Trigonal Sr2BiTaO6 from first principles

Sr2BiTaO6 was built from Pb2BiTaO6 (R-3; itself made from Ba2BiTaO6 by substitution) by replacing Pb by Sr.

How was it computed?
The geometry is from r2SCAN (VASP, 520 eV cutoff) under symmetry constraints. Single-point runs followed with the hybrid PBE0@PBE (GPAW). Values from PBEsol (Quantum ESPRESSO) and the machine-learned potential SevenNet-0 follow a separate relaxation.

Computing times, on virtual CPUs of a shared Intel Xeon server
Method | k-points | One run
r2SCAN (VASP) | 5×5×5 | not given
PBEsol (Quantum ESPRESSO) | 5×5×5 | 4 min on 2 CPUs
LAK (VASP) | 5×5×5 | not given
PBE0@PBE (GPAW) | 3×3×3 | not given
SevenNet-0 | n/a | under 1 s on 1 CPU
One run is the wall time to compute the 10-atom cell from scratch, at fixed geometry with those k-points, plus any analysis of its bands, orbitals and charges, which differs between methods.

The PBE0@PBE k-mesh misses a band edge, which was reached by a step of 0.20 eV along the r2SCAN bands. Spin-orbit coupling is left out of the properties listed below, though the crystal holds Bi.

What does the calculation predict?
Property | Method and value
Band gap (eV) | r2SCAN gives 2.78, PBE0@PBE gives 4.25, PBEsol gives 2.40
Formation energy (eV/atom) | r2SCAN gives −2.787, PBEsol gives −2.614, SevenNet-0 gives −2.583
Volume per atom (Å³) | r2SCAN gives 14.88, PBEsol gives 14.62, SevenNet-0 gives 15.25
Bulk modulus (GPa) | SevenNet-0 gives 128
Harmonic-mean hole mass (m_e) | r2SCAN gives 0.47, PBEsol gives 0.48

In r2SCAN the gap is nearly direct; the valence edge is mainly O p and Bi s; the conduction edge is mainly Ta d and Bi p.

What is known of its stability?
At 0 K, SevenNet-0 finds no imaginary vibration in a supercell of 80 atoms.

Where are the atoms?
The crystal is trigonal, R-3 (No. 148, hexagonal axes), with a = 6.014 Å, c = 14.254 Å. Its sites are O 18f (0.0978, 0.3704, 0.0857); Ta 3b (0, 0, 1/2); Sr 6c (0, 0, 0.2589); Bi 3a (0, 0, 0). Sr has 6 O at 2.49 to 2.80 Å; Ta has 6 O at 2.00 Å; Bi has 6 O at 2.34 Å.